Relaxed structures: Ge3S2Se

The amount of P in Ge3S2Se was varied, by putting it in place of one S atom (site 1 of 2) in cells of 24 and 12 atoms. In each cell the atoms and the lattice relaxed.

Ge3S2Se (P21/m), relaxed in LDA (GPAW) (doubtful: it relaxed to a cell whose proportions differ from the given one's by over 8%):
{"group": "P2_1/m", "cell": {"a": 5.619, "b": 3.686, "c": 11.424, "beta": 98.66}, "sites": [["Ge", "2e", 0.122, 0.75, 0.1577], ["Ge", "2e", 0.2664, 0.75, 0.5012], ["Ge", "2e", 0.3186, 0.75, 0.84], ["S", "2e", 0.0664, 0.25, 0.3824], ["S", "2e", 0.2662, 0.25, 0.0444], ["Se", "2e", 0.4557, 0.25, 0.7117]]}

P substituting for S (site 1 of 2) in Ge3S2Se (P21/m), 12.5% P, relaxed in r2SCAN+rVV10 (our DFT code):
24
Lattice="-5.6753 3.614 0.0089 -5.6753 -3.614 0.0089 3.5984 0 12.6511" pbc="T T T"
S -4.299 -2.713 0.691
S -4.299 0.906 0.691
Ge -5.771 -0.904 1.546
Ge -5.366 2.711 1.896
Ge -2.364 0.857 2.238
Ge -8.04 0.95 2.247
Se -3.351 2.711 3.615
Se -3.305 -0.904 3.664
S -0.468 0.913 4.949
S -6.144 0.894 4.958
Ge -5.187 2.711 6.25
Ge -5.18 -0.904 6.265
Ge -2.454 -2.702 6.38
Ge -2.454 0.895 6.38
S -7.188 -0.904 7.701
S -1.509 -0.904 7.715
Se -4.38 -2.686 9.127
Se -4.38 0.879 9.127
Ge 0.215 -0.904 10.443
Ge -5.482 -0.904 10.564
Ge -2.376 -2.724 10.802
Ge -2.376 0.917 10.802
P -3.393 -0.904 11.997
S -3.476 2.711 11.982

P substituting for S (site 1 of 2) in Ge3S2Se (P21/m), 12.5% P, relaxed in rVV10 (our DFT code):
24
Lattice="-5.9239 3.7285 -0.0222 -5.9239 -3.7285 -0.0222 3.8252 0 12.4512" pbc="T T T"
S -4.446 -2.804 0.607
S -4.446 0.939 0.607
Ge -5.846 -0.932 1.548
Ge -5.521 2.796 1.861
Ge -8.357 0.981 2.136
Ge -2.433 0.883 2.158
Se -3.422 -0.932 3.616
Se -3.437 2.796 3.581
S -6.388 0.933 4.789
S -0.464 0.931 4.812
Ge -5.431 -0.932 6.126
Ge -5.438 2.796 6.136
Ge -2.512 -2.785 6.245
Ge -2.512 0.921 6.245
S -7.492 -0.932 7.563
S -1.571 -0.932 7.631
Se -4.58 -2.777 8.892
Se -4.58 0.912 8.892
Ge 0.272 -0.932 10.308
Ge -5.631 -0.932 10.403
Ge -2.498 -2.81 10.558
Ge -2.498 0.946 10.558
P -3.47 -0.932 11.812
S -3.574 2.796 11.797

P substituting for S (site 1 of 2) in Ge3S2Se (P21/m), 12.5% P, relaxed in LDA (GPAW) (doubtful: it relaxed to a cell whose proportions differ from the given one's by over 8%):
24
Lattice="-5.554 3.6265 -0.0487 -5.554 -3.6265 -0.0487 3.6484 0 11.612" pbc="T T T"
S -4.217 -2.719 0.529
S -4.217 0.906 0.529
Ge -7.635 0.877 1.736
Ge -5.206 -0.907 1.82
Ge -2.081 0.936 1.785
Ge -5.224 2.72 1.833
Se -8.613 -0.907 3.244
Se -3.071 -0.907 3.283
S -5.869 0.921 4.357
S -0.315 0.893 4.406
Ge -2.375 -2.73 5.718
Ge -4.939 -0.907 5.696
Ge -2.375 0.916 5.718
Ge -4.956 2.72 5.722
S -7.026 -0.907 6.997
S -1.457 -0.907 7.104
Se -4.292 -2.702 8.207
Se -4.292 0.889 8.207
Ge 0.041 -0.907 9.476
Ge -5.408 -0.907 9.612
Ge -2.326 -2.705 9.968
Ge -2.326 0.892 9.968
P -3.459 -0.907 11.15
S -3.434 2.72 11.06

P substituting for S (site 1 of 2) in Ge3S2Se (P21/m), 25% P, relaxed in r2SCAN+rVV10 (our DFT code):
12
Lattice="0 -3.6143 0 -5.6645 0 -0.0986 1.8592 0 -12.4072" pbc="T T T"
S -2.505 -2.711 -11.793
Ge -0.334 -2.711 -10.717
Ge -3.388 -0.904 -10.406
Se -1.198 -0.904 -9.091
S -4.084 -2.711 -7.698
Ge -3.164 -0.904 -6.353
Ge -0.469 -2.711 -6.226
S 0.456 -0.904 -4.896
Se -2.401 -2.711 -3.499
Ge -3.557 -0.904 -2.163
Ge -0.522 -2.711 -1.648
P -1.666 -0.904 -0.547

P substituting for S (site 1 of 2) in Ge3S2Se (P21/m), 25% P, relaxed in rVV10 (our DFT code):
12
Lattice="0 -3.7434 0 -5.8994 0 -0.112 1.9042 0 -12.2448" pbc="T T T"
S -2.661 -2.808 -11.632
Ge -0.446 -2.808 -10.562
Ge -3.534 -0.936 -10.189
Se -1.253 -0.936 -8.869
S -4.261 -2.808 -7.653
Ge -3.344 -0.936 -6.264
Ge -0.481 -2.808 -6.181
S 0.449 -0.936 -4.817
Se -2.51 -2.808 -3.551
Ge -3.677 -0.936 -2.177
Ge -0.553 -2.808 -1.673
P -1.701 -0.936 -0.574

P substituting for S (site 1 of 2) in Ge3S2Se (P21/m), 25% P, relaxed in LDA (GPAW):
12
Lattice="0 -3.6042 0 -5.5407 0 -0.0877 1.8277 0 -11.5535" pbc="T T T"
S -2.506 -2.703 -10.965
Ge -0.284 -2.703 -10.037
Ge -3.36 -0.901 -9.511
Se -1.094 -0.901 -8.334
S -3.92 -2.703 -7.242
Ge -0.491 -2.703 -5.917
Ge -3.024 -0.901 -5.845
S 0.415 -0.901 -4.541
Se -2.368 -2.703 -3.37
Ge -3.575 -0.901 -2.075
Ge -0.418 -2.703 -1.534
P -1.652 -0.901 -0.476
